Relaxed structures: GeSiO4

Biaxial strain was applied to GeSiO4 in the (001) plane. Positive strain is tensile. Indices refer to the conventional cell of the ordered crystal (Pmn21). On the tetragonal axes of the simpler crystal in which Si and Ge aren't told apart, (001) is of the type {100}. The atoms and the rest of the lattice relaxed, so that the only stress is the imposed one.

GeSiO4 (Pmn21), +0.8% biaxial strain in the (001) plane, relaxed in PBEsol (Quantum ESPRESSO):
{"group": "Pmn2_1", "cell": {"a": 2.805, "b": 8.726, "c": 4.269}, "sites": [["Ge", "2a", 0, 0.1326, 0.0005], ["O", "2a", 0, 0.2909, 0.6869], ["O", "2a", 0, 0.4731, 0.3009], ["O", "2a", 0, 0.7688, 0.7098], ["O", "2a", 0, 0.9667, 0.3022], ["Si", "2a", 0, 0.618, 0.9997]]}

GeSiO4 (Pmn21), +1.6% biaxial strain in the (001) plane, relaxed in PBEsol (Quantum ESPRESSO):
{"group": "Pmn2_1", "cell": {"a": 2.827, "b": 8.795, "c": 4.237}, "sites": [["Ge", "2a", 0, 0.1327, 0.0005], ["O", "2a", 0, 0.2922, 0.6893], ["O", "2a", 0, 0.4721, 0.2982], ["O", "2a", 0, 0.7697, 0.7119], ["O", "2a", 0, 0.9655, 0.3004], ["Si", "2a", 0, 0.618, 0.9996]]}

GeSiO4 (Pmn21), +2.4% biaxial strain in the (001) plane, relaxed in PBEsol (Quantum ESPRESSO):
{"group": "Pmn2_1", "cell": {"a": 2.849, "b": 8.864, "c": 4.205}, "sites": [["Ge", "2a", 0, 0.1328, 0.0006], ["O", "2a", 0, 0.2933, 0.6912], ["O", "2a", 0, 0.4713, 0.2959], ["O", "2a", 0, 0.7704, 0.7137], ["O", "2a", 0, 0.9645, 0.2991], ["Si", "2a", 0, 0.6179, 0.9996]]}

GeSiO4 (Pmn21), +2.4% biaxial strain in the (001) plane, other dimensions held, relaxed in PBEsol (Quantum ESPRESSO):
{"group": "Pmn2_1", "cell": {"a": 2.849, "b": 8.864, "c": 4.304}, "sites": [["Ge", "2a", 0, 0.1331, 0.0004], ["O", "2a", 0, 0.2919, 0.6854], ["O", "2a", 0, 0.4728, 0.3002], ["O", "2a", 0, 0.7689, 0.709], ["O", "2a", 0, 0.9658, 0.3057], ["Si", "2a", 0, 0.6178, 0.9994]]}
